Relaxed structures: Cr2Al

Biaxial strain was applied to Cr2Al in the (110) plane. Positive strain is tensile. The atoms and the rest of the lattice relaxed, so that the only stress is the imposed one.

Cr2Al (I4/mmm), relaxed in MS2 (VASP):
{"group": "I4/mmm", "cell": {"a": 2.904, "c": 8.699}, "sites": [["Al", "2a", 0, 0, 0], ["Cr", "4e", 0, 0, 0.3141]]}

Cr2Al (I4/mmm), -1.6% biaxial strain in the (110) plane, relaxed in r2SCAN (our DFT code):
{"group": "Fmmm", "cell": {"a": 4.076, "b": 4.185, "c": 8.501}, "sites": [["Al", "4a", 0, 0, 0], ["Cr", "8i", 0, 0, 0.3158]]}

Cr2Al (I4/mmm), -1.6% biaxial strain in the (110) plane, relaxed in PBEsol (our DFT code):
{"group": "Fmmm", "cell": {"a": 4.067, "b": 4.175, "c": 8.438}, "sites": [["Al", "4a", 0, 0, 0], ["Cr", "8i", 0, 0, 0.316]]}

Cr2Al (I4/mmm), -1.6% biaxial strain in the (110) plane, relaxed in optB88-vdW (VASP):
{"group": "Fmmm", "cell": {"a": 4.098, "b": 4.208, "c": 8.506}, "sites": [["Al", "4a", 0, 0, 0], ["Cr", "8i", 0, 0, 0.3159]]}

Cr2Al (I4/mmm), -1.6% biaxial strain in the (110) plane, relaxed in TM (VASP):
{"group": "Fmmm", "cell": {"a": 4.06, "b": 4.169, "c": 8.464}, "sites": [["Al", "4a", 0, 0, 0], ["Cr", "8i", 0, 0, 0.316]]}

Cr2Al (I4/mmm), -1.6% biaxial strain in the (110) plane, relaxed in MS2 (VASP):
{"group": "Fmmm", "cell": {"a": 4.041, "b": 4.147, "c": 8.56}, "sites": [["Al", "4a", 0, 0, 0], ["Cr", "8i", 0, 0, 0.3149]]}

Cr2Al (I4/mmm), -1.6% biaxial strain in the (110) plane, relaxed in HSE06 (our DFT code):
{"group": "Fmmm", "cell": {"a": 4.037, "b": 4.14, "c": 8.558}, "sites": [["Al", "4a", 0, 0, 0], ["Cr", "8i", 0, 0, 0.3147]]}

Cr2Al (I4/mmm), -1.6% biaxial strain in the (110) plane, relaxed in HISS (our DFT code):
{"group": "Fmmm", "cell": {"a": 4.013, "b": 4.111, "c": 8.583}, "sites": [["Al", "4a", 0, 0, 0], ["Cr", "8i", 0, 0, 0.3141]]}

Cr2Al (I4/mmm), -0.8% biaxial strain in the (110) plane, relaxed in r2SCAN (our DFT code):
{"group": "Fmmm", "cell": {"a": 4.109, "b": 4.163, "c": 8.57}, "sites": [["Al", "4a", 0, 0, 0], ["Cr", "8i", 0, 0, 0.3154]]}

Cr2Al (I4/mmm), -0.8% biaxial strain in the (110) plane, relaxed in PBEsol (our DFT code):
{"group": "Fmmm", "cell": {"a": 4.1, "b": 4.154, "c": 8.506}, "sites": [["Al", "4a", 0, 0, 0], ["Cr", "8i", 0, 0, 0.3156]]}

Cr2Al (I4/mmm), -0.8% biaxial strain in the (110) plane, relaxed in optB88-vdW (VASP):
{"group": "Fmmm", "cell": {"a": 4.131, "b": 4.186, "c": 8.575}, "sites": [["Al", "4a", 0, 0, 0], ["Cr", "8i", 0, 0, 0.3155]]}

Cr2Al (I4/mmm), -0.8% biaxial strain in the (110) plane, relaxed in TM (VASP):
{"group": "Fmmm", "cell": {"a": 4.093, "b": 4.147, "c": 8.533}, "sites": [["Al", "4a", 0, 0, 0], ["Cr", "8i", 0, 0, 0.3156]]}

Cr2Al (I4/mmm), -0.8% biaxial strain in the (110) plane, relaxed in MS2 (VASP):
{"group": "Fmmm", "cell": {"a": 4.074, "b": 4.127, "c": 8.629}, "sites": [["Al", "4a", 0, 0, 0], ["Cr", "8i", 0, 0, 0.3145]]}

Cr2Al (I4/mmm), -0.8% biaxial strain in the (110) plane, relaxed in HSE06 (our DFT code):
{"group": "Fmmm", "cell": {"a": 4.07, "b": 4.12, "c": 8.627}, "sites": [["Al", "4a", 0, 0, 0], ["Cr", "8i", 0, 0, 0.3143]]}

Cr2Al (I4/mmm), -0.8% biaxial strain in the (110) plane, relaxed in HISS (our DFT code):
{"group": "Fmmm", "cell": {"a": 4.045, "b": 4.094, "c": 8.653}, "sites": [["Al", "4a", 0, 0, 0], ["Cr", "8i", 0, 0, 0.3137]]}

Cr2Al (I4/mmm), +0.8% biaxial strain in the (110) plane, relaxed in r2SCAN (our DFT code):
{"group": "Fmmm", "cell": {"a": 4.122, "b": 4.175, "c": 8.708}, "sites": [["Al", "4a", 0, 0, 0], ["Cr", "8i", 0, 0, 0.3146]]}

Cr2Al (I4/mmm), +0.8% biaxial strain in the (110) plane, relaxed in PBEsol (our DFT code):
{"group": "Fmmm", "cell": {"a": 4.113, "b": 4.166, "c": 8.644}, "sites": [["Al", "4a", 0, 0, 0], ["Cr", "8i", 0, 0, 0.3148]]}

Cr2Al (I4/mmm), +0.8% biaxial strain in the (110) plane, relaxed in optB88-vdW (VASP):
{"group": "Fmmm", "cell": {"a": 4.144, "b": 4.198, "c": 8.713}, "sites": [["Al", "4a", 0, 0, 0], ["Cr", "8i", 0, 0, 0.3147]]}

Cr2Al (I4/mmm), +0.8% biaxial strain in the (110) plane, relaxed in TM (VASP):
{"group": "Fmmm", "cell": {"a": 4.105, "b": 4.159, "c": 8.671}, "sites": [["Al", "4a", 0, 0, 0], ["Cr", "8i", 0, 0, 0.3148]]}

Cr2Al (I4/mmm), +0.8% biaxial strain in the (110) plane, relaxed in MS2 (VASP):
{"group": "Fmmm", "cell": {"a": 4.089, "b": 4.14, "c": 8.768}, "sites": [["Al", "4a", 0, 0, 0], ["Cr", "8i", 0, 0, 0.3138]]}

Cr2Al (I4/mmm), +0.8% biaxial strain in the (110) plane, relaxed in HSE06 (our DFT code):
{"group": "Fmmm", "cell": {"a": 4.086, "b": 4.136, "c": 8.767}, "sites": [["Al", "4a", 0, 0, 0], ["Cr", "8i", 0, 0, 0.3136]]}

Cr2Al (I4/mmm), +0.8% biaxial strain in the (110) plane, relaxed in HISS (our DFT code):
{"group": "Fmmm", "cell": {"a": 4.062, "b": 4.111, "c": 8.792}, "sites": [["Al", "4a", 0, 0, 0], ["Cr", "8i", 0, 0, 0.3129]]}

Cr2Al (I4/mmm), +1.6% biaxial strain in the (110) plane, relaxed in r2SCAN (our DFT code):
{"group": "Fmmm", "cell": {"a": 4.102, "b": 4.208, "c": 8.777}, "sites": [["Al", "4a", 0, 0, 0], ["Cr", "8i", 0, 0, 0.3143]]}

Cr2Al (I4/mmm), +1.6% biaxial strain in the (110) plane, relaxed in PBEsol (our DFT code):
{"group": "Fmmm", "cell": {"a": 4.093, "b": 4.199, "c": 8.712}, "sites": [["Al", "4a", 0, 0, 0], ["Cr", "8i", 0, 0, 0.3144]]}

Cr2Al (I4/mmm), +1.6% biaxial strain in the (110) plane, relaxed in optB88-vdW (VASP):
{"group": "Fmmm", "cell": {"a": 4.123, "b": 4.231, "c": 8.782}, "sites": [["Al", "4a", 0, 0, 0], ["Cr", "8i", 0, 0, 0.3144]]}

Cr2Al (I4/mmm), +1.6% biaxial strain in the (110) plane, relaxed in TM (VASP):
{"group": "Fmmm", "cell": {"a": 4.085, "b": 4.192, "c": 8.74}, "sites": [["Al", "4a", 0, 0, 0], ["Cr", "8i", 0, 0, 0.3145]]}

Cr2Al (I4/mmm), +1.6% biaxial strain in the (110) plane, relaxed in MS2 (VASP):
{"group": "Fmmm", "cell": {"a": 4.07, "b": 4.173, "c": 8.838}, "sites": [["Al", "4a", 0, 0, 0], ["Cr", "8i", 0, 0, 0.3135]]}

Cr2Al (I4/mmm), +1.6% biaxial strain in the (110) plane, relaxed in HSE06 (our DFT code):
{"group": "Fmmm", "cell": {"a": 4.069, "b": 4.168, "c": 8.836}, "sites": [["Al", "4a", 0, 0, 0], ["Cr", "8i", 0, 0, 0.3132]]}

Cr2Al (I4/mmm), +1.6% biaxial strain in the (110) plane, relaxed in HISS (our DFT code):
{"group": "Fmmm", "cell": {"a": 4.048, "b": 4.143, "c": 8.862}, "sites": [["Al", "4a", 0, 0, 0], ["Cr", "8i", 0, 0, 0.3126]]}

Cr2Al (I4/mmm), +1.6% biaxial strain in the (110) plane, other dimensions held, relaxed in r2SCAN (our DFT code):
{"group": "Fmmm", "cell": {"a": 4.142, "b": 4.208, "c": 8.777}, "sites": [["Al", "4a", 0, 0, 0], ["Cr", "8i", 0, 0, 0.3142]]}

Cr2Al (I4/mmm), +1.6% biaxial strain in the (110) plane, other dimensions held, relaxed in PBEsol (our DFT code):
{"group": "Fmmm", "cell": {"a": 4.133, "b": 4.199, "c": 8.712}, "sites": [["Al", "4a", 0, 0, 0], ["Cr", "8i", 0, 0, 0.3143]]}

Cr2Al (I4/mmm), +1.6% biaxial strain in the (110) plane, other dimensions held, relaxed in optB88-vdW (VASP):
{"group": "Fmmm", "cell": {"a": 4.165, "b": 4.231, "c": 8.782}, "sites": [["Al", "4a", 0, 0, 0], ["Cr", "8i", 0, 0, 0.3142]]}

Cr2Al (I4/mmm), +1.6% biaxial strain in the (110) plane, other dimensions held, relaxed in TM (VASP):
{"group": "Fmmm", "cell": {"a": 4.126, "b": 4.192, "c": 8.74}, "sites": [["Al", "4a", 0, 0, 0], ["Cr", "8i", 0, 0, 0.3144]]}

Cr2Al (I4/mmm), +1.6% biaxial strain in the (110) plane, other dimensions held, relaxed in MS2 (VASP):
{"group": "Fmmm", "cell": {"a": 4.107, "b": 4.173, "c": 8.838}, "sites": [["Al", "4a", 0, 0, 0], ["Cr", "8i", 0, 0, 0.3134]]}

Cr2Al (I4/mmm), +1.6% biaxial strain in the (110) plane, other dimensions held, relaxed in HSE06 (our DFT code):
{"group": "Fmmm", "cell": {"a": 4.103, "b": 4.168, "c": 8.836}, "sites": [["Al", "4a", 0, 0, 0], ["Cr", "8i", 0, 0, 0.3131]]}

Cr2Al (I4/mmm), +1.6% biaxial strain in the (110) plane, other dimensions held, relaxed in HISS (our DFT code):
{"group": "Fmmm", "cell": {"a": 4.078, "b": 4.143, "c": 8.862}, "sites": [["Al", "4a", 0, 0, 0], ["Cr", "8i", 0, 0, 0.3125]]}
